Relaxed structures from a DFT study of F on Ge's site in Ge (Fd-3m)

They can include metastable forms and reference structures, such as a clean host or a free molecule. Learned potentials proposed many of the starting structures, and made any amorphous part.

A periodic cell (FGe127, charge -1), relaxed in r2SCAN:
128
Lattice="11.353 -11.353 0 11.353 0 11.353 0 -11.353 11.353" pbc="T T T"
F 11.772 -10.418 1.968
Ge 7.84 -6.422 2.119
Ge 4.963 -3.547 2.13
Ge 2.175 -0.763 2.154
Ge 10.53 -9.118 2.393
Ge 12.031 -13.478 3.52
Ge 6.38 -7.802 3.545
Ge 3.541 -4.965 3.542
Ge 9.118 -10.666 3.625
Ge 10.635 -12.059 4.966
Ge 7.745 -9.217 5.017
Ge 13.48 -9.219 4.966
Ge 4.965 -6.386 4.963
Ge 10.633 -6.336 5.007
Ge 2.127 -3.549 4.962
Ge 7.802 -3.547 4.961
Ge 4.965 -0.712 4.96
Ge 12.056 -16.331 6.386
Ge 9.223 -13.487 6.382
Ge 14.9 -13.484 6.38
Ge 6.343 -10.645 6.421
Ge 12.057 -10.639 6.383
Ge 3.543 -7.808 6.383
Ge 9.21 -7.793 6.393
Ge 6.382 -4.964 6.385
Ge 10.641 -14.906 7.798
Ge 7.803 -12.065 7.795
Ge 13.481 -12.061 7.793
Ge 4.926 -9.236 7.83
Ge 10.636 -9.219 7.798
Ge 16.326 -9.222 7.798
Ge 2.119 -6.411 7.813
Ge 7.795 -6.38 7.818
Ge 13.484 -6.386 7.794
Ge 4.97 -3.55 7.814
Ge 10.651 -3.513 7.826
Ge 7.832 -0.703 7.811
Ge 9.234 -16.341 9.221
Ge 14.894 -16.335 9.221
Ge 6.387 -13.488 9.215
Ge 12.061 -13.482 9.218
Ge 17.754 -13.475 9.221
Ge 9.219 -10.643 9.221
Ge 14.901 -10.642 9.218
Ge 6.358 -7.802 9.226
Ge 12.06 -7.802 9.219
Ge 9.219 -4.943 9.225
Ge 12.12 -19.245 9.255
Ge 3.469 -10.602 9.256
Ge 10.687 -17.768 10.607
Ge 7.808 -14.913 10.633
Ge 13.481 -14.904 10.635
Ge 10.641 -12.064 10.635
Ge 16.324 -12.06 10.634
Ge 4.958 -12.041 10.593
Ge 19.187 -9.267 10.607
Ge 7.795 -9.223 10.633
Ge 13.482 -9.222 10.635
Ge 10.641 -6.378 10.632
Ge 16.331 -6.39 10.632
Ge 13.462 -3.544 10.595
Ge 4.926 -6.415 10.664
Ge 7.835 -3.508 10.663
Ge 1.836 -9.546 10.805
Ge 10.963 -0.428 10.799
Ge 14.774 -19.277 11.94
Ge 20.695 -13.355 11.941
Ge 9.266 -19.2 12.022
Ge 17.734 -16.315 12.031
Ge 3.55 -13.486 12.002
Ge 6.396 -16.333 12.061
Ge 12.062 -16.331 12.059
Ge 9.219 -13.485 12.057
Ge 14.901 -13.481 12.057
Ge 6.365 -10.643 12.053
Ge 12.061 -10.642 12.058
Ge 17.75 -10.643 12.059
Ge 9.221 -7.804 12.053
Ge 14.903 -7.801 12.058
Ge 12.06 -4.949 12.053
Ge 13.509 -17.765 13.431
Ge 19.185 -12.086 13.434
Ge 4.937 -9.189 13.427
Ge 10.609 -3.518 13.428
Ge 10.645 -14.904 13.467
Ge 16.325 -14.904 13.469
Ge 7.797 -12.058 13.462
Ge 13.481 -12.063 13.474
Ge 10.641 -9.222 13.473
Ge 16.323 -9.226 13.468
Ge 7.797 -6.378 13.461
Ge 13.476 -6.378 13.463
Ge 14.893 -21.967 14.868
Ge 17.729 -19.161 14.873
Ge 9.22 -16.315 14.895
Ge 14.895 -16.329 14.877
Ge 20.579 -16.311 14.872
Ge 6.383 -13.476 14.893
Ge 12.057 -13.483 14.895
Ge 17.749 -13.475 14.877
Ge 9.22 -10.649 14.891
Ge 14.901 -10.64 14.895
Ge 12.067 -7.802 14.891
Ge 12.091 -19.062 14.968
Ge 16.319 -17.741 16.298
Ge 13.481 -14.908 16.303
Ge 19.161 -14.899 16.297
Ge 10.649 -12.055 16.314
Ge 16.326 -12.064 16.303
Ge 7.799 -9.22 16.297
Ge 13.474 -9.23 16.314
Ge 10.638 -6.38 16.297
Ge 17.748 -21.991 17.738
Ge 14.907 -19.158 17.735
Ge 20.573 -19.155 17.72
Ge 17.739 -16.319 17.721
Ge 9.226 -13.479 17.733
Ge 14.9 -13.482 17.718
Ge 12.062 -16.286 17.77
Ge 12.062 -10.644 17.75
Ge 19.157 -17.738 19.14
Ge 16.321 -14.902 19.137
Ge 13.496 -12.077 19.15
Ge 10.632 -9.209 19.151
Ge 20.665 -22.049 20.606
Ge 17.759 -19.169 20.574
Ge 14.907 -16.323 20.566
Ge 12.023 -13.412 20.606

A periodic cell (FGe127, charge -3), relaxed in r2SCAN with forces of up to 0.21 eV/Å left:
128
Lattice="11.353 -11.353 0 11.353 0 11.353 0 -11.353 11.353" pbc="T T T"
Ge 10.807 -9.335 1.741
F 12.408 -11.083 2.034
Ge 7.753 -6.333 2.127
Ge 4.913 -3.495 2.135
Ge 2.352 -0.945 2.465
Ge 9.335 -10.532 3.414
Ge 6.395 -7.804 3.562
Ge 3.549 -4.974 3.572
Ge 12.064 -13.623 3.682
Ge 10.641 -12.025 4.909
Ge 7.851 -9.251 4.924
Ge 13.446 -9.214 4.917
Ge 10.662 -6.419 4.937
Ge 4.969 -6.398 4.983
Ge 7.811 -3.548 4.981
Ge 2.132 -3.652 5.084
Ge 5.049 -0.715 5.068
Ge 14.915 -13.501 6.429
Ge 9.235 -13.446 6.361
Ge 6.39 -10.614 6.379
Ge 12.065 -10.645 6.374
Ge 3.541 -7.806 6.419
Ge 9.212 -7.796 6.377
Ge 6.384 -4.968 6.407
Ge 12.049 -16.393 6.481
Ge 10.625 -14.885 7.799
Ge 7.798 -12.052 7.791
Ge 13.477 -12.058 7.809
Ge 4.938 -9.251 7.83
Ge 10.638 -9.219 7.789
Ge 16.308 -9.204 7.8
Ge 7.803 -6.39 7.824
Ge 13.472 -6.377 7.792
Ge 10.658 -3.529 7.82
Ge 2.097 -6.462 7.896
Ge 4.977 -3.561 7.854
Ge 7.863 -0.68 7.879
Ge 9.213 -16.303 9.226
Ge 6.368 -13.458 9.224
Ge 12.061 -13.486 9.234
Ge 9.217 -10.634 9.225
Ge 14.907 -10.642 9.232
Ge 6.355 -7.799 9.235
Ge 12.054 -7.8 9.224
Ge 9.215 -4.944 9.234
Ge 12.064 -19.246 9.335
Ge 14.899 -16.353 9.259
Ge 17.77 -13.482 9.257
Ge 3.424 -10.54 9.301
Ge 10.606 -17.742 10.63
Ge 7.781 -14.885 10.637
Ge 10.635 -12.058 10.642
Ge 4.929 -12.001 10.592
Ge 7.79 -9.217 10.642
Ge 13.479 -9.217 10.641
Ge 19.171 -9.186 10.632
Ge 10.637 -6.373 10.642
Ge 16.308 -6.364 10.638
Ge 13.424 -3.517 10.596
Ge 13.475 -14.912 10.655
Ge 16.334 -12.054 10.654
Ge 4.923 -6.439 10.707
Ge 7.857 -3.507 10.702
Ge 1.713 -9.546 10.914
Ge 10.958 -0.347 10.86
Ge 14.739 -19.276 11.97
Ge 17.735 -16.315 12.047
Ge 3.517 -13.452 12.009
Ge 20.701 -13.332 11.966
Ge 9.18 -19.107 12.116
Ge 6.338 -16.272 12.083
Ge 12.049 -16.343 12.069
Ge 9.213 -13.48 12.071
Ge 14.903 -13.481 12.066
Ge 6.363 -10.639 12.066
Ge 12.059 -10.639 12.07
Ge 17.767 -10.629 12.066
Ge 9.215 -7.796 12.067
Ge 14.901 -7.797 12.071
Ge 12.059 -4.949 12.068
Ge 4.919 -9.202 13.446
Ge 13.475 -17.781 13.477
Ge 10.64 -14.905 13.481
Ge 16.329 -14.899 13.485
Ge 7.793 -12.053 13.482
Ge 13.482 -12.061 13.486
Ge 19.221 -12.043 13.468
Ge 10.636 -9.216 13.486
Ge 16.328 -9.22 13.48
Ge 7.793 -6.373 13.486
Ge 13.475 -6.377 13.483
Ge 10.628 -3.505 13.451
Ge 11.967 -19.236 14.791
Ge 17.714 -19.162 14.89
Ge 9.22 -16.324 14.914
Ge 14.882 -16.324 14.881
Ge 20.582 -16.297 14.892
Ge 6.389 -13.481 14.922
Ge 12.054 -13.48 14.911
Ge 17.759 -13.45 14.875
Ge 9.218 -10.641 14.915
Ge 14.902 -10.634 14.911
Ge 12.061 -7.8 14.916
Ge 15.024 -21.993 15.018
Ge 16.306 -17.731 16.311
Ge 13.482 -14.905 16.319
Ge 19.155 -14.882 16.309
Ge 10.643 -12.055 16.335
Ge 16.332 -12.059 16.317
Ge 7.79 -9.213 16.32
Ge 13.475 -9.225 16.336
Ge 10.631 -6.376 16.323
Ge 14.872 -19.163 17.718
Ge 20.569 -19.154 17.744
Ge 12.038 -16.32 17.732
Ge 17.732 -16.308 17.732
Ge 14.889 -13.464 17.737
Ge 17.794 -21.987 17.818
Ge 9.22 -13.474 17.766
Ge 12.057 -10.639 17.776
Ge 16.31 -14.889 19.148
Ge 19.147 -17.725 19.15
Ge 13.49 -12.066 19.189
Ge 10.621 -9.206 19.178
Ge 17.729 -19.147 20.581
Ge 14.882 -16.303 20.577
Ge 11.97 -13.385 20.631
Ge 20.652 -22.011 20.673

A periodic cell (FGe127, charge -3), relaxed in r2SCAN with forces of up to 0.22 eV/Å left:
128
Lattice="11.353 -11.353 0 11.353 0 11.353 0 -11.353 11.353" pbc="T T T"
Ge 1.895 -0.472 1.741
Ge 7.748 -6.307 2.138
Ge 4.941 -3.503 2.112
Ge 10.374 -8.876 2.426
Ge 12.185 -13.396 3.426
Ge 9.191 -10.669 3.579
Ge 6.379 -7.79 3.556
Ge 3.552 -4.948 3.55
Ge 10.706 -12.081 4.91
Ge 13.494 -9.244 4.923
Ge 2.112 -3.52 4.94
Ge 4.928 -0.665 4.937
Ge 7.795 -9.22 4.978
Ge 4.958 -6.376 4.975
Ge 7.8 -3.507 4.986
Ge 10.636 -6.279 5.06
Ge 9.26 -13.472 6.349
Ge 12.086 -16.325 6.381
Ge 14.911 -13.483 6.373
Ge 6.39 -10.638 6.386
Ge 12.064 -10.633 6.372
Ge 3.547 -7.8 6.405
Ge 9.218 -7.787 6.403
Ge 6.386 -4.955 6.397
Ge 10.654 -14.904 7.784
Ge 7.829 -12.068 7.775
Ge 13.488 -12.059 7.787
Ge 4.972 -9.24 7.8
Ge 10.651 -9.218 7.801
Ge 16.33 -9.217 7.788
Ge 2.096 -6.422 7.841
Ge 7.8 -6.373 7.825
Ge 13.497 -6.382 7.79
Ge 4.965 -3.538 7.817
Ge 7.842 -0.654 7.849
Ge 10.674 -3.475 7.863
Ge 9.255 -16.34 9.219
Ge 14.905 -16.344 9.224
Ge 6.413 -13.487 9.206
Ge 12.071 -13.483 9.216
Ge 17.768 -13.479 9.224
Ge 3.559 -10.634 9.216
Ge 9.225 -10.639 9.22
Ge 14.911 -10.642 9.216
Ge 6.367 -7.799 9.233
Ge 12.069 -7.792 9.224
Ge 9.229 -4.936 9.231
Ge 12.145 -19.291 9.304
Ge 10.69 -17.779 10.616
Ge 7.825 -14.911 10.622
Ge 13.489 -14.908 10.633
Ge 4.971 -12.092 10.604
Ge 10.651 -12.062 10.632
Ge 16.337 -12.059 10.633
Ge 7.796 -9.226 10.639
Ge 13.492 -9.22 10.632
Ge 19.2 -9.246 10.615
Ge 10.654 -6.365 10.64
Ge 16.339 -6.385 10.627
Ge 13.522 -3.527 10.613
Ge 4.91 -6.436 10.682
Ge 7.85 -3.501 10.678
Ge 1.906 -9.668 10.785
Ge 11.102 -0.39 10.878
Ge 14.779 -19.33 11.948
Ge 20.75 -13.36 11.923
Ge 17.744 -16.327 12.025
Ge 9.13 -19.051 12.055
Ge 6.35 -16.266 12.061
Ge 12.064 -16.33 12.061
Ge 9.224 -13.478 12.059
Ge 14.913 -13.485 12.055
Ge 3.508 -13.425 12.092
Ge 6.363 -10.651 12.051
Ge 12.068 -10.637 12.06
Ge 17.761 -10.634 12.057
Ge 9.227 -7.798 12.051
Ge 14.909 -7.794 12.059
Ge 12.084 -4.932 12.051
F 11.579 -20.994 12.677
Ge 13.497 -17.791 13.425
Ge 19.222 -12.084 13.404
Ge 10.65 -14.895 13.473
Ge 16.339 -14.909 13.466
Ge 7.798 -12.056 13.472
Ge 13.493 -12.062 13.47
Ge 4.916 -9.235 13.461
Ge 10.646 -9.216 13.475
Ge 16.328 -9.22 13.471
Ge 7.806 -6.376 13.468
Ge 13.487 -6.37 13.472
Ge 10.667 -3.48 13.451
Ge 14.799 -22.079 14.781
Ge 17.73 -19.176 14.861
Ge 9.214 -16.28 14.924
Ge 14.9 -16.348 14.862
Ge 20.614 -16.297 14.852
Ge 6.369 -13.46 14.911
Ge 12.068 -13.476 14.902
Ge 17.782 -13.471 14.857
Ge 9.228 -10.645 14.9
Ge 14.909 -10.638 14.899
Ge 12.075 -7.799 14.9
Ge 12.071 -19.017 15.029
Ge 16.332 -17.746 16.293
Ge 13.501 -14.912 16.292
Ge 19.185 -14.9 16.286
Ge 10.653 -12.054 16.326
Ge 16.354 -12.066 16.286
Ge 7.799 -9.218 16.306
Ge 13.486 -9.224 16.323
Ge 10.646 -6.371 16.302
Ge 17.744 -22.004 17.737
Ge 14.9 -19.167 17.714
Ge 20.594 -19.164 17.722
Ge 17.756 -16.318 17.713
Ge 14.926 -13.486 17.701
Ge 12.076 -16.242 17.802
Ge 9.227 -13.453 17.774
Ge 12.077 -10.646 17.762
Ge 19.172 -17.74 19.136
Ge 16.339 -14.904 19.131
Ge 13.528 -12.09 19.141
Ge 10.641 -9.215 19.171
Ge 17.764 -19.166 20.573
Ge 14.918 -16.321 20.566
Ge 12.069 -13.404 20.641
Ge 20.716 -22.059 20.672

A periodic cell (FGe127, charge -2, net moment 1 μB), relaxed in r2SCAN with forces of up to 0.25 eV/Å left:
128
Lattice="11.353 -11.353 0 11.353 0 11.353 0 -11.353 11.353" pbc="T T T"
Ge 2.092 -0.666 1.953
F 11.757 -10.347 2.056
Ge 7.857 -6.438 2.127
Ge 4.995 -3.576 2.126
Ge 10.481 -9.063 2.428
Ge 12.09 -13.434 3.471
Ge 3.545 -4.964 3.548
Ge 9.105 -10.659 3.643
Ge 6.381 -7.805 3.556
Ge 10.652 -12.066 4.939
Ge 13.485 -9.231 4.94
Ge 2.114 -3.527 4.94
Ge 4.948 -0.695 4.94
Ge 7.733 -9.22 5.039
Ge 4.96 -6.386 4.97
Ge 10.637 -6.316 5.038
Ge 7.804 -3.543 4.969
Ge 12.073 -16.326 6.379
Ge 9.237 -13.485 6.371
Ge 14.905 -13.486 6.372
Ge 6.336 -10.646 6.445
Ge 12.059 -10.64 6.371
Ge 3.547 -7.814 6.396
Ge 9.211 -7.793 6.404
Ge 6.385 -4.968 6.392
Ge 10.647 -14.91 7.792
Ge 7.81 -12.075 7.795
Ge 13.483 -12.062 7.787
Ge 10.644 -9.225 7.797
Ge 16.33 -9.227 7.792
Ge 2.112 -6.416 7.818
Ge 7.798 -6.381 7.83
Ge 13.495 -6.391 7.795
Ge 4.966 -3.548 7.812
Ge 7.834 -0.696 7.816
Ge 4.915 -9.246 7.86
Ge 10.662 -3.497 7.859
Ge 9.242 -16.341 9.221
Ge 14.899 -16.34 9.223
Ge 6.394 -13.493 9.221
Ge 12.064 -13.484 9.217
Ge 17.758 -13.481 9.223
Ge 9.222 -10.645 9.221
Ge 14.903 -10.645 9.217
Ge 6.359 -7.801 9.239
Ge 12.064 -7.804 9.221
Ge 9.219 -4.943 9.238
Ge 12.141 -19.266 9.276
Ge 3.47 -10.618 9.29
Ge 10.698 -17.773 10.599
Ge 7.815 -14.922 10.635
Ge 13.481 -14.908 10.635
Ge 4.962 -12.069 10.613
Ge 10.643 -12.066 10.637
Ge 16.328 -12.061 10.635
Ge 19.192 -9.277 10.599
Ge 7.796 -9.229 10.639
Ge 13.486 -9.224 10.637
Ge 10.649 -6.378 10.639
Ge 16.341 -6.396 10.635
Ge 13.489 -3.544 10.613
Ge 4.921 -6.418 10.682
Ge 7.836 -3.505 10.68
Ge 1.829 -9.585 10.862
Ge 10.995 -0.408 10.858
Ge 20.706 -13.361 11.95
Ge 14.781 -19.288 11.953
Ge 9.269 -19.202 12.01
Ge 17.736 -16.317 12.038
Ge 3.585 -13.521 12.044
Ge 6.422 -16.357 12.074
Ge 12.066 -16.337 12.062
Ge 9.223 -13.49 12.062
Ge 14.905 -13.486 12.057
Ge 6.365 -10.647 12.059
Ge 12.065 -10.646 12.061
Ge 17.757 -10.646 12.062
Ge 9.225 -7.806 12.055
Ge 14.909 -7.805 12.063
Ge 12.065 -4.947 12.059
Ge 13.508 -17.771 13.439
Ge 19.192 -12.087 13.44
Ge 4.928 -9.207 13.446
Ge 10.629 -3.505 13.445
Ge 10.65 -14.909 13.472
Ge 16.327 -14.905 13.477
Ge 7.8 -12.062 13.468
Ge 13.486 -12.067 13.478
Ge 10.645 -9.226 13.476
Ge 16.329 -9.23 13.473
Ge 7.801 -6.38 13.466
Ge 13.48 -6.38 13.468
Ge 14.857 -22.02 14.826
Ge 17.732 -19.17 14.87
Ge 9.225 -16.316 14.907
Ge 14.896 -16.333 14.883
Ge 20.592 -16.31 14.867
Ge 6.383 -13.48 14.9
Ge 12.062 -13.487 14.902
Ge 17.753 -13.474 14.884
Ge 9.225 -10.652 14.897
Ge 14.906 -10.643 14.902
Ge 12.071 -7.806 14.898
Ge 12.079 -19.041 14.993
Ge 16.325 -17.747 16.298
Ge 13.486 -14.911 16.315
Ge 19.168 -14.905 16.297
Ge 10.654 -12.059 16.322
Ge 16.33 -12.065 16.315
Ge 7.801 -9.224 16.303
Ge 13.478 -9.235 16.323
Ge 10.643 -6.379 16.302
Ge 17.745 -22.006 17.732
Ge 14.905 -19.17 17.724
Ge 20.586 -19.166 17.723
Ge 17.747 -16.326 17.723
Ge 9.232 -13.483 17.747
Ge 14.903 -13.483 17.732
Ge 12.065 -16.272 17.798
Ge 12.065 -10.647 17.763
Ge 19.167 -17.746 19.141
Ge 16.33 -14.91 19.141
Ge 13.497 -12.079 19.168
Ge 10.637 -9.216 19.17
Ge 20.681 -22.073 20.624
Ge 17.761 -19.175 20.574
Ge 14.912 -16.329 20.573
Ge 12.035 -13.406 20.645

A periodic cell (FGe127, charge -2, net moment 1 μB), relaxed in r2SCAN:
128
Lattice="11.353 -11.353 0 11.353 0 11.353 0 -11.353 11.353" pbc="T T T"
F 11.611 -10.363 1.941
Ge 2.105 -0.652 1.941
Ge 7.838 -6.422 2.127
Ge 4.987 -3.57 2.125
Ge 10.444 -9.048 2.437
Ge 12.093 -13.417 3.461
Ge 3.541 -4.96 3.55
Ge 6.372 -7.801 3.558
Ge 9.087 -10.648 3.663
Ge 10.649 -12.059 4.938
Ge 13.485 -9.233 4.941
Ge 2.109 -3.519 4.938
Ge 4.948 -0.695 4.941
Ge 4.953 -6.384 4.973
Ge 10.635 -6.325 5.027
Ge 7.803 -3.542 4.97
Ge 7.714 -9.213 5.055
Ge 12.071 -16.324 6.38
Ge 9.236 -13.482 6.369
Ge 14.903 -13.483 6.372
Ge 12.057 -10.639 6.373
Ge 3.541 -7.813 6.4
Ge 9.208 -7.791 6.407
Ge 6.382 -4.966 6.393
Ge 6.324 -10.647 6.454
Ge 10.645 -14.907 7.792
Ge 7.81 -12.072 7.795
Ge 13.482 -12.061 7.788
Ge 10.642 -9.223 7.798
Ge 16.329 -9.225 7.791
Ge 2.105 -6.42 7.826
Ge 7.795 -6.378 7.833
Ge 13.492 -6.39 7.792
Ge 4.964 -3.546 7.813
Ge 10.659 -3.507 7.845
Ge 7.831 -0.693 7.814
Ge 4.906 -9.245 7.866
Ge 9.243 -16.341 9.222
Ge 14.897 -16.34 9.223
Ge 6.396 -13.492 9.219
Ge 12.064 -13.483 9.217
Ge 17.756 -13.478 9.222
Ge 9.221 -10.643 9.222
Ge 14.903 -10.642 9.216
Ge 6.355 -7.8 9.239
Ge 12.063 -7.802 9.22
Ge 9.218 -4.938 9.239
Ge 12.136 -19.275 9.289
Ge 3.464 -10.621 9.293
Ge 10.693 -17.774 10.605
Ge 7.815 -14.921 10.635
Ge 13.481 -14.907 10.635
Ge 4.963 -12.069 10.61
Ge 10.643 -12.066 10.636
Ge 16.326 -12.059 10.635
Ge 19.191 -9.273 10.6
Ge 7.794 -9.227 10.638
Ge 13.485 -9.222 10.637
Ge 10.648 -6.375 10.638
Ge 16.339 -6.394 10.633
Ge 13.488 -3.543 10.608
Ge 4.921 -6.414 10.682
Ge 7.84 -3.494 10.681
Ge 11 -0.413 10.827
Ge 1.821 -9.61 10.879
Ge 14.779 -19.289 11.947
Ge 20.712 -13.347 11.949
Ge 9.247 -19.184 12.02
Ge 17.739 -16.312 12.035
Ge 3.583 -13.517 12.04
Ge 6.41 -16.346 12.072
Ge 12.065 -16.337 12.062
Ge 9.222 -13.489 12.062
Ge 14.904 -13.484 12.058
Ge 6.363 -10.645 12.058
Ge 12.064 -10.645 12.06
Ge 17.754 -10.643 12.061
Ge 9.225 -7.804 12.053
Ge 14.907 -7.801 12.062
Ge 12.066 -4.944 12.057
Ge 13.508 -17.773 13.436
Ge 19.193 -12.076 13.442
Ge 4.93 -9.199 13.444
Ge 10.634 -3.495 13.441
Ge 10.649 -14.908 13.471
Ge 16.327 -14.904 13.476
Ge 7.798 -12.06 13.466
Ge 13.485 -12.066 13.477
Ge 10.644 -9.224 13.475
Ge 16.326 -9.227 13.472
Ge 7.804 -6.375 13.464
Ge 13.479 -6.377 13.467
Ge 14.863 -22.014 14.826
Ge 17.736 -19.166 14.868
Ge 9.221 -16.314 14.905
Ge 14.895 -16.333 14.88
Ge 20.596 -16.301 14.862
Ge 6.382 -13.479 14.899
Ge 12.061 -13.487 14.901
Ge 17.754 -13.471 14.881
Ge 9.224 -10.651 14.896
Ge 14.903 -10.641 14.9
Ge 12.07 -7.804 14.896
Ge 12.079 -19.052 14.982
Ge 16.326 -17.746 16.296
Ge 13.485 -14.912 16.312
Ge 19.169 -14.902 16.295
Ge 10.653 -12.058 16.321
Ge 16.328 -12.064 16.313
Ge 7.802 -9.221 16.302
Ge 13.476 -9.233 16.322
Ge 10.643 -6.374 16.299
Ge 17.744 -22.003 17.729
Ge 14.905 -19.169 17.722
Ge 20.586 -19.161 17.72
Ge 17.747 -16.324 17.72
Ge 9.23 -13.48 17.745
Ge 14.903 -13.485 17.728
Ge 12.061 -16.28 17.786
Ge 12.064 -10.646 17.762
Ge 19.167 -17.743 19.14
Ge 16.33 -14.909 19.14
Ge 13.498 -12.081 19.164
Ge 10.636 -9.211 19.167
Ge 20.677 -22.067 20.618
Ge 17.761 -19.173 20.572
Ge 14.911 -16.329 20.57
Ge 12.033 -13.419 20.626

A periodic cell (FGe127, net moment 1 μB), relaxed in r2SCAN with forces of up to 0.17 eV/Å left:
128
Lattice="11.353 -11.353 0 11.353 0 11.353 0 -11.353 11.353" pbc="T T T"
F 10.874 -10.934 0.505
Ge 2.051 -0.494 1.964
Ge 7.817 -6.392 2.141
Ge 4.966 -3.527 2.136
Ge 10.611 -9.175 2.187
Ge 12.122 -13.389 3.459
Ge 9.236 -10.662 3.545
Ge 6.388 -7.806 3.549
Ge 3.552 -4.958 3.541
Ge 2.125 -3.527 4.937
Ge 10.667 -12.078 4.953
Ge 7.805 -9.221 4.969
Ge 13.515 -9.231 4.972
Ge 4.962 -6.386 4.97
Ge 10.643 -6.377 4.975
Ge 7.817 -3.548 4.973
Ge 4.962 -0.71 4.951
Ge 12.07 -16.319 6.383
Ge 9.236 -13.48 6.383
Ge 14.9 -13.481 6.372
Ge 6.389 -10.646 6.395
Ge 12.067 -10.64 6.376
Ge 3.55 -7.808 6.397
Ge 9.226 -7.804 6.384
Ge 6.386 -4.967 6.382
Ge 10.653 -14.9 7.799
Ge 7.818 -12.062 7.802
Ge 13.485 -12.061 7.796
Ge 4.967 -9.224 7.817
Ge 10.651 -9.222 7.798
Ge 16.324 -9.217 7.804
Ge 2.117 -6.42 7.83
Ge 7.807 -6.381 7.803
Ge 13.489 -6.37 7.813
Ge 4.957 -3.556 7.8
Ge 10.647 -3.503 7.849
Ge 7.77 -0.721 7.768
Ge 9.236 -16.319 9.22
Ge 14.897 -16.337 9.225
Ge 6.401 -13.484 9.221
Ge 12.067 -13.478 9.224
Ge 17.729 -13.491 9.22
Ge 9.23 -10.635 9.224
Ge 14.902 -10.641 9.22
Ge 6.388 -7.803 9.227
Ge 12.065 -7.799 9.221
Ge 9.223 -4.964 9.227
Ge 12.111 -19.244 9.314
Ge 3.543 -10.599 9.284
Ge 10.41 -0.815 10.548
Ge 10.671 -17.741 10.625
Ge 7.819 -14.899 10.642
Ge 13.486 -14.903 10.637
Ge 4.982 -12.064 10.631
Ge 10.647 -12.059 10.64
Ge 16.319 -12.063 10.637
Ge 7.808 -9.223 10.645
Ge 13.484 -9.22 10.637
Ge 19.152 -9.225 10.638
Ge 4.95 -6.409 10.648
Ge 10.651 -6.378 10.64
Ge 16.321 -6.381 10.643
Ge 7.75 -3.602 10.639
Ge 13.511 -3.529 10.676
Ge 2.036 -9.412 10.855
Ge 9.253 -19.168 12.03
Ge 14.885 -19.202 12.037
Ge 17.706 -16.351 12.071
Ge 6.389 -16.312 12.055
Ge 12.071 -16.323 12.066
Ge 20.494 -13.571 12.078
Ge 9.233 -13.478 12.069
Ge 14.902 -13.483 12.062
Ge 3.534 -13.412 12.087
Ge 6.384 -10.639 12.067
Ge 12.067 -10.641 12.062
Ge 17.737 -10.646 12.062
Ge 9.23 -7.8 12.06
Ge 14.903 -7.804 12.062
Ge 12.064 -4.957 12.065
Ge 13.515 -17.738 13.461
Ge 10.653 -14.9 13.478
Ge 16.318 -14.9 13.484
Ge 7.811 -12.055 13.478
Ge 13.486 -12.061 13.479
Ge 19.152 -12.066 13.477
Ge 4.975 -9.209 13.489
Ge 10.648 -9.22 13.478
Ge 16.323 -9.222 13.478
Ge 7.813 -6.383 13.481
Ge 13.486 -6.381 13.476
Ge 10.661 -3.531 13.491
Ge 14.893 -22.008 14.867
Ge 12.114 -19.151 14.904
Ge 17.753 -19.155 14.907
Ge 9.235 -16.319 14.9
Ge 14.901 -16.316 14.911
Ge 20.587 -16.312 14.898
Ge 6.397 -13.479 14.902
Ge 12.068 -13.481 14.903
Ge 17.737 -13.48 14.907
Ge 9.234 -10.645 14.903
Ge 14.904 -10.641 14.903
Ge 12.066 -7.801 14.901
Ge 16.328 -17.736 16.319
Ge 13.484 -14.892 16.329
Ge 19.166 -14.897 16.316
Ge 10.654 -12.059 16.321
Ge 16.322 -12.059 16.322
Ge 7.814 -9.227 16.321
Ge 13.486 -9.22 16.319
Ge 10.646 -6.381 16.317
Ge 17.717 -21.994 17.72
Ge 20.586 -19.156 17.741
Ge 14.907 -19.145 17.748
Ge 17.747 -16.318 17.738
Ge 9.232 -13.476 17.741
Ge 12.068 -10.64 17.746
Ge 12.062 -16.298 17.765
Ge 14.905 -13.473 17.752
Ge 19.166 -17.737 19.156
Ge 16.33 -14.899 19.155
Ge 13.519 -12.019 19.172
Ge 10.663 -9.208 19.164
Ge 20.513 -21.973 20.5
Ge 17.74 -19.149 20.579
Ge 14.908 -16.304 20.587
Ge 12.117 -13.43 20.62

A periodic cell (FGe53, charge +1), relaxed in HSE06:
54
Lattice="8.5147 -8.5147 0 8.5147 0 8.5147 0 -8.5147 8.5147" pbc="T T T"
Ge 4.962 -3.551 2.137
Ge 7.781 -6.418 2.185
Ge 2.101 -0.735 2.19
Ge 3.535 -4.978 3.534
Ge 9.188 -10.659 3.569
Ge 6.369 -7.836 3.57
Ge 7.777 -9.249 4.99
Ge 4.959 -6.373 4.955
Ge 10.633 -6.394 4.985
Ge 2.139 -3.555 4.956
Ge 7.775 -3.545 4.968
Ge 4.966 -0.738 4.968
Ge 9.194 -13.463 6.355
Ge 6.361 -10.668 6.411
Ge 12.053 -10.653 6.396
Ge 3.568 -7.832 6.353
Ge 9.207 -7.821 6.39
Ge 6.376 -4.974 6.396
Ge 2.205 -6.312 7.683
Ge 7.664 -0.85 7.694
Ge 7.793 -12.078 7.807
Ge 4.951 -9.235 7.806
Ge 10.625 -9.239 7.797
Ge 7.789 -6.403 7.796
Ge 13.457 -6.398 7.82
Ge 4.94 -3.573 7.8
Ge 10.633 -3.573 7.821
F 9.64 -15.919 8.665
Ge 6.406 -13.53 9.222
Ge 9.214 -10.661 9.225
Ge 3.5 -10.622 9.221
Ge 6.369 -7.815 9.225
Ge 12.042 -7.829 9.229
Ge 9.2 -4.987 9.229
Ge 12.052 -13.493 9.259
Ge 14.864 -10.679 9.272
Ge 10.619 -12.075 10.645
Ge 7.795 -9.234 10.62
Ge 4.955 -6.41 10.645
Ge 10.631 -6.397 10.627
Ge 13.453 -9.232 10.653
Ge 7.795 -3.577 10.652
Ge 9.211 -7.817 12.044
Ge 12.036 -16.321 12.071
Ge 9.222 -13.51 12.069
Ge 14.873 -13.496 12.073
Ge 12.049 -10.671 12.072
Ge 6.387 -10.641 12.055
Ge 10.639 -9.22 13.449
Ge 13.466 -12.078 13.489
Ge 7.807 -6.393 13.45
Ge 14.889 -16.282 14.898
Ge 12.053 -13.492 14.919
Ge 9.268 -10.653 14.898
